Crystal record: SnSi7C2 (Imm2)

The starting structure is that of Si (Fd-3m), with 1/5 of the Si replaced by C and 1/10 of the Si replaced by Sn in one ordered arrangement.

Our DFT code relaxed the cell in PBEsol, with our DFT code's soft PAW datasets, plane waves to 420 eV, Gaussian smearing of 0.1 eV. A copy was also relaxed with the hybrid HSE06 (our DFT code), the machine-learned potential PET-OMat-S and rMS-RPBEl (VASP).

Computing times, on virtual CPUs of a shared AMD EPYC server
Method | k-points | One run
PBEsol (our DFT code) | 10×10×10 | 98 s on 1 CPU
rMS-RPBEl (VASP) | 10×10×10 | not given
HSE06 (our DFT code) | 10×10×10 | 50 s on 16 CPUs
PET-OMat-S | n/a | under 1 s on 1 CPU
One run is the wall time to compute the 10-atom cell from scratch, at fixed geometry with those k-points, plus any analysis of its bands, orbitals and charges, which differs between methods.

A machine-learned potential finds that this structure, once disturbed, distorts and gains at least 12 meV per atom. The formation energy's elemental references include diamond-cubic C. HSE06 tends to make a metal's bands too wide and its moments too large, so a GGA is often nearer to measurement. rMS-RPBEl is a regularised meta-GGA “made simple”, meant for molecules on metals. The density of states is a broadened average over interpolated bands, and can be 20% or more from the value at the Fermi level itself.

The crystal is orthorhombic, Imm2 (No. 44), with a = 3.028 Å, b = 20.586 Å, c = 4.865 Å. Its sites are C 4d (0, 0.2850, 0.725); Si 4d (0, 0.2202, 0.452), 4d (0, 0.1240, 0.710), 4d (0, 0.3752, 0.603), 2b (1/2, 0, 0.146); Sn 2a (0, 0, 0.623).

Method | Formation energy (eV/atom) | Volume per atom (Å³) | Bulk modulus (GPa) | Density of states at E_F (states/eV per atom)
PBEsol | 0.204 | 15.16 | n/a | 0.21
HSE06 | 0.302 | 15.29 | n/a | 0.16
PET-OMat-S | 0.259 | 15.86 | 96 | n/a
rMS-RPBEl | 0.284 | 15.41 | n/a | 0.21

It has no band gap in PBEsol. It has none in HSE06 either. OptB88-vdW in the program VASP has no result, as its relaxation didn't settle in 14 steps. r2SCAN in our DFT code has no result, as it relaxes the parent to another structure.

At 0 K, PET-OMat-S finds it unstable, with imaginary vibration in a supercell of 80 atoms (down to 98i cm⁻¹). In PBEsol it is unstable against its elements.